Co5Ge (Cmmm)

The starting structure is a calculated one from the Alexandria database (agm001192508).

How was it computed?
Structure relaxed by PBEsol in the program VASP. Relaxed separately: the machine-learned potential MACE-MPA-0 and BEEF-vdW (VASP).

Computing times, on virtual CPUs of a shared Intel Xeon server
Method | k-points | One run
PBEsol (VASP) | 11×11×11 | not given
BEEF-vdW (VASP) | 11×11×11 | not given
MACE-MPA-0 | n/a | under 1 s on 1 CPU
PBEsol+DMFT (w2dynamics) | 10×10×10 | 13 min on 8 CPUs
One run is the wall time to compute the 6-atom cell from scratch, at fixed geometry with those k-points, plus any analysis of its bands, orbitals and charges, which differs between methods. DMFT's k-points and times are for primitive cells, which can have fewer atoms, and one run covers its bands and all the iterations of its loop.

The anisotropy is the energy with the spins across an axis, as a mean over such directions, less that with them along it. Here that axis is the orthorhombic axis of 10.51 Å. It is the spin-orbit part alone, with no dipolar or shape energy, for a perfectly ordered crystal at 0 K, from the magnetic force theorem on a finer k-mesh than the one listed (in the first method, 19×19×19). In tests on 17 metals, PBEsol gave the measured sign for 16, but came within a factor of two for only 10. BEEF-vdW is a GGA with nonlocal correlation for dispersion forces, fitted with surface chemistry in mind. The spins were started parallel, and another order may lie lower.

Where are the atoms?
data_Co5Ge
_symmetry_space_group_name_H-M 'Cmmm'
_symmetry_Int_Tables_number 65
_cell_length_a 3.511
_cell_length_b 10.513
_cell_length_c 3.478
_cell_angle_alpha 90
_cell_angle_beta 90
_cell_angle_gamma 90
loop_
_atom_site_label
_atom_site_fract_x
_atom_site_fract_y
_atom_site_fract_z
Co1 0 0 0
Co2 0 0.3285 0
Co3 0 0.1728 0.5
Ge1 0 0.5 0.5

What does the calculation predict?
Formation energy (eV/atom): PBEsol gives −0.074, MACE-MPA-0 gives −0.041, BEEF-vdW gives −0.019
Spin moment per atom (μB): PBEsol gives 1.00, BEEF-vdW gives 1.14
Volume per atom (Å³): PBEsol gives 10.70, MACE-MPA-0 gives 11.28, BEEF-vdW gives 11.37
Magnetocrystalline anisotropy (positive for an easy axis), in meV/atom: PBEsol gives 0.005

It has no band gap in PBEsol, and the states at the Fermi level are mainly Co d. Dynamical mean-field theory (PBEsol+DMFT in w2dynamics; U = 7.3 eV and J = 0.88 eV on Co d) describes the paramagnet at 600 K. Such results depend on U and J. The paramagnet is a Fermi liquid. It has a mass enhancement of 1.9 and no large unscreened d moment.

What is known of its stability?
At 0 K, MACE-MPA-0 finds no imaginary vibration in a supercell of 48 atoms.